Crystal record: Cs2SnIClBr2 (Pm)

Cs2SnIClBr2 was derived from Cs2PtCl2Br2 (Pmm2) by replacing 50% of the Cl by I in an ordered pattern, then replacing Pt by Sn.

How was it computed?
The geometry is from HSE06 (our DFT code, 420 eV cutoff) under symmetry constraints. Values from r2SCAN (our DFT code) and the machine-learned potential PET-OMat-S follow a separate relaxation.

Computing times, on virtual CPUs of a shared Intel Xeon server
Method | k-points | One run
HSE06 (our DFT code) | 4×2×2 | 3.4 min on 1 CPU
r2SCAN (our DFT code) | 6×4×4 | 3.6 min on 2 CPUs
r2SCAN+rVV10 (our DFT code) | 6×4×4 | 3.2 min on 1 CPU
RS-DDH (VASP) | 3×2×2 | not given
PET-OMat-S | n/a | under 1 s on 1 CPU
One run is the wall time to compute the 7-atom cell from scratch, at fixed geometry with those k-points, plus any analysis of its bands, orbitals and charges, which differs between methods. One run of RS-DDH (VASP) leaves out the run for its permittivity. Semilocal runs correct the energies, forces and stresses of HSE06 (our DFT code) for a coarse k-mesh, and a single run's time leaves them out.

A machine-learned potential finds that this structure, once disturbed, distorts and gains at least 98 meV per atom. Spin-orbit coupling is left out of the properties listed below, though the crystal holds I. The formation energy's elemental references include the Br2 molecule and the I2 molecule. The HSE06 k-mesh is coarse, which can put its gap about 0.05 eV off.

Where are the atoms?
data_Cs2SnIClBr2
_symmetry_space_group_name_H-M 'Pm'
_symmetry_Int_Tables_number 6
_cell_length_a 8.579
_cell_length_b 4.669
_cell_length_c 8.58
_cell_angle_alpha 90
_cell_angle_beta 95.64
_cell_angle_gamma 90
loop_
_atom_site_label
_atom_site_fract_x
_atom_site_fract_y
_atom_site_fract_z
I1 0.2182 0.5 0.7367
Cl1 0.2717 0.5 0.2166
Br1 0.7104 0.5 0.7795
Br2 0.7304 0.5 0.2495
Cs1 0.9847 0 0.0317
Cs2 0.4935 0 0.4874
Sn1 0.4821 0.5 0.9985

What does the calculation predict?
Property | HSE06 | r2SCAN | PET-OMat-S
Band gap (eV) | 1.12 | 0.50 | n/a
Formation energy (eV/atom) | −1.386 | −1.508 | −1.416
Volume per atom (Å³) | 48.86 | 47.02 | 49.36
Harmonic-mean electron mass (m_e) | n/a | 1.190 | n/a

In HSE06 the gap is indirect. The hybrid RS-DDH in the program VASP disagrees on the band gap, giving 2.28 eV.

What is known of its stability?
At 0 K, HSE06 finds a vibration that is very soft or unstable.